Relaxed structures: TiVSi4

The amount of Zn in TiVSi4 was varied, by putting it in place of one Si atom (site 3 of 4) in cells of 24 and 12 atoms. In each cell the atoms and the lattice relaxed.

TiVSi4 (P21/m), relaxed in r2SCAN (VASP):
{"group": "P2_1/m", "cell": {"a": 6.812, "b": 3.551, "c": 6.93, "beta": 104.72}, "sites": [["Si", "2e", 0.1201, 0.75, 0.0344], ["Si", "2e", 0.1202, 0.75, 0.5261], ["Si", "2e", 0.4962, 0.75, 0.3755], ["Si", "2e", 0.4986, 0.25, 0.1263], ["Ti", "2e", 0.2055, 0.25, 0.8011], ["V", "2e", 0.2132, 0.25, 0.305]]}

TiVSi4 (P21/m), relaxed in PBEsol (VASP):
{"group": "P2_1/m", "cell": {"a": 6.741, "b": 3.548, "c": 6.91, "beta": 104.84}, "sites": [["Si", "2e", 0.1231, 0.75, 0.0352], ["Si", "2e", 0.1232, 0.75, 0.5269], ["Si", "2e", 0.4961, 0.75, 0.3754], ["Si", "2e", 0.4992, 0.25, 0.1264], ["Ti", "2e", 0.2042, 0.25, 0.8006], ["V", "2e", 0.2112, 0.25, 0.3045]]}

TiVSi4 (P21/m), relaxed in LDA (CP2K):
{"group": "P2_1/m", "cell": {"a": 6.733, "b": 3.513, "c": 6.846, "beta": 104.71}, "sites": [["Si", "2e", 0.1215, 0.75, 0.0347], ["Si", "2e", 0.1217, 0.75, 0.5267], ["Si", "2e", 0.4959, 0.75, 0.3753], ["Si", "2e", 0.4993, 0.25, 0.1263], ["Ti", "2e", 0.2051, 0.25, 0.8008], ["V", "2e", 0.2125, 0.25, 0.3049]]}

Zn substituting for Si (site 3 of 4) in TiVSi4 (P21/m), 6.25% Zn, relaxed in r2SCAN (VASP):
24
Lattice="0 -7.136 0 6.7846 -3.568 -0.0132 -1.7454 3.568 6.7109" pbc="T T T"
Si 0.694 -4.49 0.21
Si 0.694 -0.862 0.21
Si 3.151 -6.244 0.844
Si 3.21 -2.676 0.837
Ti 5.046 -7.966 1.368
Ti 5.046 -4.522 1.368
V 0.89 -2.676 2.018
V 0.916 -6.244 2.062
Si 2.716 -4.452 2.51
Si 2.716 -0.9 2.51
Si 5.177 -2.676 3.117
Si 5.096 -6.244 3.251
Si -0.093 -4.456 3.538
Si -0.093 -0.896 3.538
Si 2.386 -6.244 4.204
Si 2.305 -2.676 4.172
V 4.161 -4.344 4.623
V 4.161 -1.008 4.623
Ti 0.011 -2.676 5.373
Ti 0.011 0.892 5.384
Si 1.907 -4.457 5.866
Si 1.907 -0.895 5.866
Zn 4.161 -6.244 6.404
Si 4.295 -2.676 6.478

Zn substituting for Si (site 3 of 4) in TiVSi4 (P21/m), 6.25% Zn, relaxed in PBEsol (VASP):
24
Lattice="0 -7.1265 0 6.726 -3.5633 -0.0225 -1.7395 3.5633 6.6883" pbc="T T T"
Si 0.707 -4.482 0.212
Si 0.707 -0.863 0.212
Si 3.126 -6.236 0.838
Si 3.183 -2.672 0.829
Ti 5.006 -7.957 1.357
Ti 5.006 -4.514 1.357
V 0.868 -2.672 2.004
V 0.897 -6.236 2.054
Si 2.686 -4.445 2.496
Si 2.686 -0.9 2.496
Si 5.115 -2.672 3.086
Si 5.021 -6.236 3.234
Si -0.082 -4.449 3.53
Si -0.082 -0.896 3.53
Si 2.369 -6.236 4.189
Si 2.276 -2.672 4.152
V 4.128 -4.324 4.602
V 4.128 -1.021 4.602
Ti -0.007 -2.672 5.35
Ti -0.002 0.891 5.361
Si 1.878 -4.45 5.84
Si 1.878 -0.895 5.84
Zn 4.115 -6.236 6.368
Si 4.23 -2.672 6.45

Zn substituting for Si (site 3 of 4) in TiVSi4 (P21/m), 12.5% Zn, relaxed in r2SCAN (VASP):
12
Lattice="0 -3.5574 0 -6.7762 0 0.02 1.7497 0 -6.7725" pbc="T T T"
Si -4.378 -0.889 -6.547
Si -1.845 -2.668 -5.912
Ti 0.01 -0.889 -5.333
V -4.133 -2.668 -4.699
Si -2.317 -0.889 -4.227
Si 0.121 -2.668 -3.545
Si -5.099 -0.889 -3.178
Si -2.678 -2.668 -2.524
V -0.853 -0.889 -2.13
Ti -5.011 -2.668 -1.325
Si -3.103 -0.889 -0.824
Zn -0.873 -2.668 -0.272

Zn substituting for Si (site 3 of 4) in TiVSi4 (P21/m), 12.5% Zn, relaxed in PBEsol (VASP):
12
Lattice="0 -3.5505 0 -6.7218 0 0.03 1.7458 0 -6.7487" pbc="T T T"
Si -4.314 -0.888 -6.513
Si -1.82 -2.663 -5.885
Ti 0.023 -0.888 -5.313
V -4.101 -2.663 -4.675
Si -2.293 -0.888 -4.208
Si 0.107 -2.663 -3.54
Si -5.04 -0.888 -3.152
Si -2.655 -2.663 -2.511
V -0.837 -0.888 -2.118
Ti -4.976 -2.663 -1.315
Si -3.082 -0.888 -0.817
Zn -0.869 -2.663 -0.266

Zn substituting for Si (site 3 of 4) in TiVSi4 (P21/m), 12.5% Zn, relaxed in LDA (CP2K):
12
Lattice="0 -3.5212 0 -6.6904 0 0.0184 1.7262 0 -6.6843" pbc="T T T"
Si -4.312 -0.88 -6.463
Si -1.82 -2.641 -5.836
Ti 0.011 -0.88 -5.268
V -4.085 -2.641 -4.638
Si -2.29 -0.88 -4.173
Si 0.108 -2.641 -3.506
Si -5.031 -0.88 -3.131
Si -2.645 -2.641 -2.491
V -0.843 -0.88 -2.1
Ti -4.955 -2.641 -1.309
Si -3.069 -0.88 -0.815
Zn -0.854 -2.641 -0.265
